Tetragonal Co3Pt5 from first principles

The starting structure is a calculated one from the Alexandria database (agm005534762).

How was it computed?
PBEsol: plane-wave DFT (our DFT code), gave the structure
HSE06: hybrid DFT (our DFT code), at the PBEsol geometry
r2SCAN+SOC: meta-GGA DFT (VASP), at the PBEsol geometry
MACE-MPA-0: machine-learned potential, relaxed for itself

Computing times, on virtual CPUs of a shared AMD EPYC server
Method | k-points | One run
PBEsol (our DFT code) | 15×15×3 | 76 s on 1 CPU
r2SCAN (VASP) | 15×15×3 | not given
r2SCAN+SOC (VASP) | 15×15×3 | not given
HSE06 (our DFT code) | 14×14×3 | 44 s on 16 CPUs
HSEsol (our DFT code) | 14×14×3 | 52 s on 16 CPUs
MACE-MPA-0 | n/a | under 1 s on 1 CPU
PBEsol+DMFT (w2dynamics) | 14×14×2 | not given
One run is the wall time to compute the 8-atom cell from scratch, at fixed geometry with those k-points, plus any analysis of its bands, orbitals and charges, which differs between methods. DMFT's k-points and times are for primitive cells, which can have fewer atoms, and one run covers its bands and all the iterations of its loop.

HSE06 tends to make a metal's bands too wide and its moments too large, so a GGA is often nearer to measurement. The density of states is a broadened average over interpolated bands, and can be 20% or more from the value at the Fermi level itself. The spins were started parallel, and another order may lie lower.

Where are the atoms?
data_Co3Pt5
_symmetry_space_group_name_H-M 'P4/mmm'
_symmetry_Int_Tables_number 123
_cell_length_a 2.692
_cell_length_b 2.692
_cell_length_c 14.898
_cell_angle_alpha 90
_cell_angle_beta 90
_cell_angle_gamma 90
loop_
_atom_site_label
_atom_site_fract_x
_atom_site_fract_y
_atom_site_fract_z
Co1 0 0 0
Co2 0.5 0.5 0.3777
Pt1 0 0 0.5
Pt2 0 0 0.26
Pt3 0.5 0.5 0.1189

What does the calculation predict?
Property | PBEsol | HSE06 | r2SCAN+SOC | MACE-MPA-0
Formation energy (eV/atom) | −0.084 | n/a | n/a | −0.095
Spin moment per atom (μB) | 0.95 | 0.99 | 0.99 | n/a
Volume per atom (Å³) | 13.49 | n/a | n/a | 14.11
Bulk modulus (GPa) | 261 | n/a | n/a | 248
Density of states at E_F (states/eV per atom) | 0.98 | 0.36 | 0.78 | n/a
Shear modulus (GPa) | 118 | n/a | n/a | 102

It has no band gap in PBEsol, and the states at the Fermi level are mainly Co d and Pt d. It has none in HSE06 or HSEsol either. Dynamical mean-field theory (PBEsol+DMFT in w2dynamics; U = 7.3 eV and J = 0.88 eV on Co d) describes the paramagnet at 600 K. Such results depend on U and J. The paramagnet is a metal whose quasiparticles are damped, so its mass enhancement is rough. It has a mass enhancement of 2.6 and unscreened d moments of up to 1.3 μB.

What is known of its stability?
At 0 K, PBEsol finds no imaginary vibration at the zone centre.